Relaxed structures: ScZrSi

One point defect at a time was put into ScZrSi: Si vacancy; Zr vacancy; Sc-on-Zr antisite. The perfect cell has 24 atoms. Its lattice was held, and the atoms relaxed.

ScZrSi (P4/nmm), relaxed in PBEsol (our DFT code):
{"group": "P4/nmm", "origin": 2, "cell": {"a": 4.0, "c": 7.424}, "sites": [["Sc", "2c", 0.25, 0.25, 0.3516], ["Si", "2c", 0.25, 0.25, 0.7265], ["Zr", "2a", 0.25, 0.75, 0]]}

ScZrSi (P4/nmm), relaxed in vdW-DF3-opt1 (Quantum ESPRESSO):
{"group": "P4/nmm", "origin": 2, "cell": {"a": 4.011, "c": 7.447}, "sites": [["Sc", "2c", 0.25, 0.25, 0.3509], ["Si", "2c", 0.25, 0.25, 0.7244], ["Zr", "2a", 0.25, 0.75, 0]]}

ScZrSi (P4/nmm), relaxed in r2SCAN+SOC (our DFT code):
{"group": "P4/nmm", "origin": 2, "cell": {"a": 4.06, "c": 7.463}, "sites": [["Sc", "2c", 0.25, 0.25, 0.3502], ["Si", "2c", 0.25, 0.25, 0.7271], ["Zr", "2a", 0.25, 0.75, 0]]}

A neutral Si vacancy in ScZrSi (P4/nmm), 24-atom cell, relaxed in r2SCAN (our DFT code):
{"group": "I4mm", "cell": {"a": 8.119, "c": 14.927}, "sites": [["Sc", "2a", 0, 0, 0.1762], ["Sc", "2a", 0, 0, 0.6735], ["Sc", "4b", 0, 0.5, 0.1759], ["Sc", "8c", 0.2371, 0.2371, 0.8238], ["Si", "2a", 0, 0, 0.8675], ["Si", "4b", 0, 0.5, 0.3623], ["Si", "8c", 0.2493, 0.2493, 0.636], ["Zr", "8d", 0, 0.248, 0.4994], ["Zr", "8d", 0, 0.2532, 0.0016]]}

A neutral Si vacancy in ScZrSi (P4/nmm), 24-atom cell, relaxed in PBEsol (our DFT code):
{"group": "I4mm", "cell": {"a": 7.999, "c": 14.848}, "sites": [["Sc", "2a", 0, 0, 0.1775], ["Sc", "2a", 0, 0, 0.6756], ["Sc", "4b", 0, 0.5, 0.1764], ["Sc", "8c", 0.2388, 0.2388, 0.8233], ["Si", "2a", 0, 0, 0.8679], ["Si", "4b", 0, 0.5, 0.3622], ["Si", "8c", 0.2486, 0.2486, 0.636], ["Zr", "8d", 0, 0.247, 0.499], ["Zr", "8d", 0, 0.2537, 0.0013]]}

A neutral Si vacancy in ScZrSi (P4/nmm), 24-atom cell, relaxed in vdW-DF3-opt1 (Quantum ESPRESSO):
{"group": "I4mm", "cell": {"a": 8.022, "c": 14.894}, "sites": [["Sc", "2a", 0, 0, 0.1779], ["Sc", "2a", 0, 0, 0.6754], ["Sc", "4b", 0, 0.5, 0.176], ["Sc", "8c", 0.2391, 0.2391, 0.8236], ["Si", "2a", 0, 0, 0.8669], ["Si", "4b", 0, 0.5, 0.3611], ["Si", "8c", 0.2485, 0.2485, 0.637], ["Zr", "8d", 0, 0.2468, 0.4984], ["Zr", "8d", 0, 0.2538, 0.0015]]}

A neutral Si vacancy in ScZrSi (P4/nmm), 24-atom cell, relaxed in r2SCAN+SOC (our DFT code):
{"group": "I4mm", "cell": {"a": 8.119, "c": 14.925}, "sites": [["Sc", "2a", 0, 0, 0.1763], ["Sc", "2a", 0, 0, 0.6736], ["Sc", "4b", 0, 0.5, 0.1759], ["Sc", "8c", 0.2371, 0.2371, 0.8238], ["Si", "2a", 0, 0, 0.8675], ["Si", "4b", 0, 0.5, 0.3623], ["Si", "8c", 0.2493, 0.2493, 0.636], ["Zr", "8d", 0, 0.2481, 0.4994], ["Zr", "8d", 0, 0.2531, 0.0015]]}

A neutral Zr vacancy in ScZrSi (P4/nmm), 24-atom cell, relaxed in r2SCAN (our DFT code):
{"group": "I-4m2", "cell": {"a": 8.119, "c": 14.927}, "sites": [["Sc", "8i", 0, 0.2458, 0.8215], ["Sc", "8i", 0, 0.2488, 0.3279], ["Si", "8i", 0, 0.2525, 0.1432], ["Si", "8i", 0, 0.2543, 0.6294], ["Zr", "2b", 0, 0, 0.5], ["Zr", "4f", 0, 0.5, 0.0042], ["Zr", "8g", 0.2236, 0.2236, 0]]}

A neutral Zr vacancy in ScZrSi (P4/nmm), 24-atom cell, relaxed in PBEsol (our DFT code):
{"group": "I-4m2", "cell": {"a": 7.999, "c": 14.848}, "sites": [["Sc", "8i", 0, 0.246, 0.8205], ["Sc", "8i", 0, 0.2464, 0.3277], ["Si", "8i", 0, 0.2542, 0.1446], ["Si", "8i", 0, 0.2559, 0.6285], ["Zr", "2b", 0, 0, 0.5], ["Zr", "4f", 0, 0.5, 0.0056], ["Zr", "8g", 0.2211, 0.2211, 0]]}

A neutral Zr vacancy in ScZrSi (P4/nmm), 24-atom cell, relaxed in vdW-DF3-opt1 (Quantum ESPRESSO):
{"group": "I-4m2", "cell": {"a": 8.022, "c": 14.894}, "sites": [["Sc", "8i", 0, 0.2458, 0.8211], ["Sc", "8i", 0, 0.2473, 0.3279], ["Si", "8i", 0, 0.2533, 0.1449], ["Si", "8i", 0, 0.2553, 0.6302], ["Zr", "2b", 0, 0, 0.5], ["Zr", "4f", 0, 0.5, 0.0048], ["Zr", "8g", 0.2224, 0.2224, 0]]}

A neutral Zr vacancy in ScZrSi (P4/nmm), 24-atom cell, relaxed in r2SCAN+SOC (our DFT code):
{"group": "I-4m2", "cell": {"a": 8.119, "c": 14.925}, "sites": [["Sc", "8i", 0, 0.2458, 0.8215], ["Sc", "8i", 0, 0.2487, 0.3279], ["Si", "8i", 0, 0.2526, 0.1431], ["Si", "8i", 0, 0.2543, 0.6294], ["Zr", "2b", 0, 0, 0.5], ["Zr", "4f", 0, 0.5, 0.0042], ["Zr", "8g", 0.2237, 0.2237, 0]]}

A neutral Sc-on-Zr antisite in ScZrSi (P4/nmm), 24-atom cell, relaxed in r2SCAN (our DFT code):
{"group": "I-4m2", "cell": {"a": 8.119, "c": 14.927}, "sites": [["Sc", "2a", 0, 0, 0], ["Sc", "8i", 0, 0.2503, 0.8245], ["Sc", "8i", 0, 0.2507, 0.3253], ["Si", "8i", 0, 0.2498, 0.1373], ["Si", "8i", 0, 0.2511, 0.6355], ["Zr", "2b", 0, 0, 0.5], ["Zr", "4f", 0, 0.5, 0.0009], ["Zr", "8g", 0.248, 0.248, 0]]}

A neutral Sc-on-Zr antisite in ScZrSi (P4/nmm), 24-atom cell, relaxed in PBEsol (our DFT code):
{"group": "I-4m2", "cell": {"a": 7.999, "c": 14.848}, "sites": [["Sc", "2a", 0, 0, 0], ["Sc", "8i", 0, 0.2502, 0.824], ["Sc", "8i", 0, 0.2505, 0.3243], ["Si", "8i", 0, 0.2502, 0.1373], ["Si", "8i", 0, 0.2508, 0.6361], ["Zr", "2b", 0, 0, 0.5], ["Zr", "4f", 0, 0.5, 0.0004], ["Zr", "8g", 0.2486, 0.2486, 0]]}

A neutral Sc-on-Zr antisite in ScZrSi (P4/nmm), 24-atom cell, relaxed in vdW-DF3-opt1 (Quantum ESPRESSO):
{"group": "I-4m2", "cell": {"a": 8.022, "c": 14.894}, "sites": [["Sc", "2b", 0, 0, 0.5], ["Sc", "8i", 0, 0.2501, 0.3244], ["Sc", "8i", 0, 0.2506, 0.8247], ["Si", "8i", 0, 0.2499, 0.6382], ["Si", "8i", 0, 0.2508, 0.1371], ["Zr", "2a", 0, 0, 0], ["Zr", "4f", 0, 0.5, 0.5005], ["Zr", "8g", 0.2483, 0.2483, 0.5]]}

A neutral Sc-on-Zr antisite in ScZrSi (P4/nmm), 24-atom cell, relaxed in r2SCAN+SOC (our DFT code):
{"group": "I-4m2", "cell": {"a": 8.119, "c": 14.925}, "sites": [["Sc", "2b", 0, 0, 0.5], ["Sc", "8i", 0, 0.2503, 0.3245], ["Sc", "8i", 0, 0.2507, 0.8252], ["Si", "8i", 0, 0.2498, 0.6372], ["Si", "8i", 0, 0.2511, 0.1355], ["Zr", "2a", 0, 0, 0], ["Zr", "4f", 0, 0.5, 0.5008], ["Zr", "8g", 0.2481, 0.2481, 0.5]]}
